Relaxed structures: SrZrO3

The crystal structure of SrZrO3 was changed from Pm-3m to P4/mbm, I4/mcm or Cmcm. The composition was held, and the atoms and the lattice relaxed within each structure's symmetry.

SrZrO3 (Cmcm), unstable to distortion according to a learned potential, relaxed in PBEsol (VASP):
{"group": "Cmcm", "cell": {"a": 8.139, "b": 8.244, "c": 8.2}, "sites": [["O", "8e", 0.2092, 0.5, 0], ["O", "8f", 0, 0.2127, 0.0469], ["O", "8g", 0.2009, 0.2455, 0.75], ["Sr", "4c", 0, 0.0117, 0.75], ["Sr", "4c", 0, 0.4941, 0.25], ["Zr", "8d", 0.25, 0.25, 0]]}
